Relaxed structures: MnNb2O6

In MnNb2O6, every Mn atom was replaced by Ni or Cd. Each began in the structure of MnNb2O6, and the atoms and the lattice relaxed within its symmetry.

MnNb2O6 (C2/m), spin-polarized, relaxed in HSE06:
{"group": "C2/m", "cell": {"a": 9.88, "b": 3.766, "c": 6.799, "beta": 115.2}, "sites": [["Mn", "2a", 0, 0, 0], ["Nb", "4i", 0.182, 0, 0.6407], ["O", "4i", 0.0184, 0, 0.7034], ["O", "4i", 0.156, 0.5, 0.105], ["O", "4i", 0.1976, 0.5, 0.5675]]}

NiNb2O6 (C2/m), spin-polarized, unstable to distortion according to a learned potential, relaxed in HSE06:
{"group": "C2/m", "cell": {"a": 9.78, "b": 3.725, "c": 6.59, "beta": 114.68}, "sites": [["Nb", "4i", 0.1836, 0, 0.649], ["Ni", "2a", 0, 0, 0], ["O", "4i", 0.0168, 0, 0.711], ["O", "4i", 0.151, 0.5, 0.094], ["O", "4i", 0.1954, 0.5, 0.567]]}

NiNb2O6 (C2/m), spin-polarized, unstable to distortion according to a learned potential, relaxed in r2SCAN:
{"group": "C2/m", "cell": {"a": 9.787, "b": 3.719, "c": 6.567, "beta": 114.66}, "sites": [["Nb", "4i", 0.1836, 0, 0.6518], ["Ni", "2a", 0, 0, 0], ["O", "4i", 0.0149, 0, 0.7116], ["O", "4i", 0.1491, 0.5, 0.0883], ["O", "4i", 0.1945, 0.5, 0.5667]]}

CdNb2O6 (C2/m), relaxed in HSE06:
{"group": "C2/m", "cell": {"a": 9.967, "b": 3.784, "c": 7.057, "beta": 115.33}, "sites": [["Cd", "2a", 0, 0, 0], ["Nb", "4i", 0.1803, 0, 0.6328], ["O", "4i", 0.0184, 0, 0.693], ["O", "4i", 0.1617, 0.5, 0.1173], ["O", "4i", 0.1982, 0.5, 0.5654]]}

CdNb2O6 (C2/m), relaxed in r2SCAN:
{"group": "C2/m", "cell": {"a": 9.985, "b": 3.788, "c": 7.039, "beta": 115.41}, "sites": [["Cd", "2a", 0, 0, 0], ["Nb", "4i", 0.1805, 0, 0.6351], ["O", "4i", 0.0171, 0, 0.6936], ["O", "4i", 0.1605, 0.5, 0.1119], ["O", "4i", 0.1983, 0.5, 0.5663]]}
